Crystal record: Pd5AuAgIn5 (Cm)

This crystal was derived from Ni5AuAgIn5 (Cm; itself made from NiIn by substitution) by replacing Ni by Pd.

PBEsol: plane-wave DFT (Quantum ESPRESSO), gave the structure

Computing times, on virtual CPUs of a shared Intel Xeon server
Method | k-points | One run
PBEsol (Quantum ESPRESSO) | 7×7×4 | 5.5 min on 16 CPUs
r2SCAN (VASP) | 7×7×4 | not given
One run is the wall time to compute the 12-atom cell from scratch, at fixed geometry with those k-points, plus any analysis of its bands, orbitals and charges, which differs between methods.

The density of states is a broadened average over interpolated bands, and can be 20% or more from the value at the Fermi level itself.

The crystal is monoclinic (Cm). Its primitive cell in POSCAR format:
Pd5AuAgIn5
1.0
4.766 -2.7955 -0.0231
4.766 2.7955 -0.0231
-0.0458 0 9.0007
Pd Ag In Au
5 1 5 1
Direct
0.503 0.0036 0.9945
0.0036 0.503 0.9945
0.4964 0.997 0.504
0.997 0.4964 0.504
0.4986 0.4986 0.4994
0.5036 0.5036 0.0073
0.33 0.33 0.7467
0.6707 0.6707 0.7475
0.0023 0.0023 0.0048
0.3172 0.3172 0.254
0.996 0.996 0.4918
0.6816 0.6816 0.2513

Formation energy (eV/atom): PBEsol gives −0.368
Volume per atom (Å³): PBEsol gives 19.99
Density of states within 0.4 eV of E_F (states/eV per atom): PBEsol gives 0.36

It has no band gap in PBEsol, and the states at the Fermi level are mainly In p and Pd d. The machine-learned potential SevenNet-l3i5 has no result, as it relaxes the crystal to another structure.